Ga2Se2Te (R-3m)

This crystal was built from Sb2Se2Te (R-3m) by replacing Sb by Ga.

We optimised the atoms and lattice with plane-wave rVV10 in our DFT code, keeping the symmetry. For comparison we relaxed it with r2SCAN+rVV10 (our DFT code).

Computing times, on virtual CPUs of a shared Intel Xeon (Granite Rapids) server
Method | k-points | One run
rVV10 (our DFT code) | 11×11×11 | 2.5 min on 1 CPU
r2SCAN+rVV10 (our DFT code) | 11×11×11 | 2.7 min on 1 CPU
HSE03 (our DFT code) | 6×6×6 | 1.9 min on 4 CPUs
One run is the wall time to compute the 5-atom cell from scratch, at fixed geometry with those k-points, plus any analysis of its bands, orbitals and charges, which differs between methods.

The density of states is a broadened average over interpolated bands, and can be 20% or more from the value at the Fermi level itself. The geometry comes from the rVV10 functional, which tends to make lattice constants too large, by up to about 3%.

The crystal is trigonal (R-3m). Its primitive cell in fractional coordinates:
a, b, c = 3.864, 3.864, 9.852 Å; α, β, γ = 90°, 101.31°, 120°
Se 0.4353 0.2176 0.6529
Se 0.5647 0.7824 0.3471
Ga 0.1884 0.5942 0.7826
Ga 0.8116 0.4058 0.2174
Te 0 0 0

Property | rVV10 | r2SCAN+rVV10
Formation energy (eV/atom) | −0.305 | −0.414
Volume per atom (Å³) | 24.82 | 23.57
Bulk modulus (GPa) | 38 | n/a
Density of states at E_F (states/eV per atom) | 0.32 | 0.26
Shear modulus (GPa) | 10 | n/a

It has no band gap in rVV10, and the states at the Fermi level are mainly Te p and Se p.

At 0 K, local-orbital LDA in the program CP2K finds it unstable, with imaginary vibration at the zone centre (down to 30i cm⁻¹).